Relaxed structures: LuInF4

In LuInF4, every Lu atom was replaced by Al, Ga, La or Bi. Each began in the structure of LuInF4, and the atoms and the lattice relaxed within its symmetry.

LuInF4 (C2/c), relaxed in r2SCAN+SOC:
{"group": "C2/c", "cell": {"a": 13.569, "b": 5.44, "c": 6.014, "beta": 106.46}, "sites": [["F", "8f", 0.1023, 0.0899, 0.9517], ["F", "8f", 0.2067, 0.4439, 0.6762], ["In", "4e", 0, 0.2389, 0.25], ["Lu", "4c", 0.25, 0.25, 0]]}

LuInF4 (C2/c), relaxed in HSE06:
{"group": "C2/c", "cell": {"a": 13.885, "b": 5.571, "c": 6.155, "beta": 105.17}, "sites": [["F", "8f", 0.1046, 0.0974, 0.9422], ["F", "8f", 0.2088, 0.4751, 0.705], ["In", "4e", 0, 0.2235, 0.25], ["Lu", "4c", 0.25, 0.25, 0]]}

LuInF4 (C2/c), relaxed in HSE03+SOC:
{"group": "C2/c", "cell": {"a": 13.881, "b": 5.566, "c": 6.151, "beta": 105.18}, "sites": [["F", "8f", 0.1046, 0.0975, 0.9429], ["F", "8f", 0.2088, 0.473, 0.7033], ["In", "4e", 0, 0.224, 0.25], ["Lu", "4c", 0.25, 0.25, 0]]}

AlInF4 (C2/c), relaxed in PBEsol:
{"group": "C2/c", "cell": {"a": 13.604, "b": 4.979, "c": 5.16, "beta": 112.29}, "sites": [["Al", "4c", 0.25, 0.25, 0], ["F", "8f", 0.1147, 0.1477, 0.8688], ["F", "8f", 0.2178, 0.4885, 0.7072], ["In", "4e", 0, 0.2626, 0.25]]}

GaInF4 (C2/c), relaxed in PBEsol:
{"group": "C2/c", "cell": {"a": 13.18, "b": 5.031, "c": 5.388, "beta": 106.93}, "sites": [["F", "8f", 0.1123, 0.123, 0.9255], ["F", "8f", 0.2082, 0.4556, 0.6817], ["Ga", "4c", 0.25, 0.25, 0], ["In", "4e", 0, 0.2739, 0.25]]}

GaInF4 (C2/c), relaxed in HSE06:
{"group": "C2/c", "cell": {"a": 13.502, "b": 5.127, "c": 5.439, "beta": 107.73}, "sites": [["F", "8f", 0.1143, 0.1329, 0.9106], ["F", "8f", 0.2124, 0.4759, 0.7003], ["Ga", "4c", 0.25, 0.25, 0], ["In", "4e", 0, 0.2604, 0.25]]}

GaInF4 (C2/c), relaxed in HSE03+SOC:
{"group": "C2/c", "cell": {"a": 13.49, "b": 5.124, "c": 5.443, "beta": 107.51}, "sites": [["F", "8f", 0.1144, 0.1321, 0.9121], ["F", "8f", 0.2123, 0.4762, 0.7008], ["Ga", "4c", 0.25, 0.25, 0], ["In", "4e", 0, 0.2608, 0.25]]}

LaInF4 (C2/c), relaxed in PBEsol:
{"group": "C2/c", "cell": {"a": 13.991, "b": 5.968, "c": 6.343, "beta": 108.49}, "sites": [["F", "8f", 0.0991, 0.0744, 0.973], ["F", "8f", 0.199, 0.4427, 0.6635], ["In", "4e", 0, 0.2136, 0.25], ["La", "4c", 0.25, 0.25, 0]]}

LaInF4 (C2/c), relaxed in HSE06:
{"group": "C2/c", "cell": {"a": 14.284, "b": 6.094, "c": 6.623, "beta": 106.8}, "sites": [["F", "8f", 0.0978, 0.0844, 0.9483], ["F", "8f", 0.2071, 0.4671, 0.695], ["In", "4e", 0, 0.1954, 0.25], ["La", "4c", 0.25, 0.25, 0]]}

LaInF4 (C2/c), relaxed in HSE03+SOC:
{"group": "C2/c", "cell": {"a": 14.282, "b": 6.095, "c": 6.606, "beta": 106.91}, "sites": [["F", "8f", 0.0978, 0.0845, 0.9497], ["F", "8f", 0.2069, 0.4642, 0.6919], ["In", "4e", 0, 0.1957, 0.25], ["La", "4c", 0.25, 0.25, 0]]}

BiInF4 (C2/c), relaxed in PBEsol:
{"group": "C2/c", "cell": {"a": 13.879, "b": 5.74, "c": 6.246, "beta": 107.25}, "sites": [["Bi", "4c", 0.25, 0.25, 0], ["F", "8f", 0.0991, 0.0828, 0.9658], ["F", "8f", 0.1996, 0.4352, 0.6625], ["In", "4e", 0, 0.224, 0.25]]}

BiInF4 (C2/c), relaxed in r2SCAN+SOC:
{"group": "C2/c", "cell": {"a": 13.819, "b": 5.696, "c": 6.243, "beta": 108.19}, "sites": [["Bi", "4c", 0.25, 0.25, 0], ["F", "8f", 0.0976, 0.0791, 0.9649], ["F", "8f", 0.202, 0.423, 0.6533], ["In", "4e", 0, 0.2292, 0.25]]}

BiInF4 (C2/c), relaxed in HSE06:
{"group": "C2/c", "cell": {"a": 14.148, "b": 5.866, "c": 6.455, "beta": 106.06}, "sites": [["Bi", "4c", 0.25, 0.25, 0], ["F", "8f", 0.1004, 0.0889, 0.9487], ["F", "8f", 0.2056, 0.4634, 0.693], ["In", "4e", 0, 0.2083, 0.25]]}

BiInF4 (C2/c), relaxed in HSE03+SOC:
{"group": "C2/c", "cell": {"a": 14.145, "b": 5.867, "c": 6.461, "beta": 105.98}, "sites": [["Bi", "4c", 0.25, 0.25, 0], ["F", "8f", 0.1003, 0.0886, 0.9485], ["F", "8f", 0.2053, 0.4643, 0.6936], ["In", "4e", 0, 0.2079, 0.25]]}

BiInF4 (C2/c), held on the lattice of LuInF4, relaxed in r2SCAN:
{"group": "C2/c", "cell": {"a": 13.573, "b": 5.442, "c": 6.016, "beta": 106.46}, "sites": [["Bi", "4c", 0.25, 0.25, 0], ["F", "8f", 0.0974, 0.0716, 0.9772], ["F", "8f", 0.1974, 0.3987, 0.634], ["In", "4e", 0, 0.2521, 0.25]]}

BiInF4 (C2/c), held on the lattice of LuInF4, relaxed in PBEsol:
{"group": "C2/c", "cell": {"a": 13.559, "b": 5.453, "c": 6.031, "beta": 105.39}, "sites": [["Bi", "4c", 0.25, 0.25, 0], ["F", "8f", 0.0981, 0.0732, 0.9778], ["F", "8f", 0.195, 0.4049, 0.6396], ["In", "4e", 0, 0.2514, 0.25]]}

BiInF4 (C2/c), held on the lattice of LuInF4, relaxed in HSE06:
{"group": "C2/c", "cell": {"a": 13.885, "b": 5.57, "c": 6.155, "beta": 105.2}, "sites": [["Bi", "4c", 0.25, 0.25, 0], ["F", "8f", 0.1002, 0.0782, 0.9678], ["F", "8f", 0.1997, 0.4187, 0.6538], ["In", "4e", 0, 0.237, 0.25]]}

BiInF4 (C2/c), held on the lattice of LuInF4, relaxed in HSE03+SOC:
{"group": "C2/c", "cell": {"a": 13.883, "b": 5.569, "c": 6.155, "beta": 105.13}, "sites": [["Bi", "4c", 0.25, 0.25, 0], ["F", "8f", 0.1003, 0.0771, 0.9681], ["F", "8f", 0.1989, 0.4196, 0.6542], ["In", "4e", 0, 0.2371, 0.25]]}
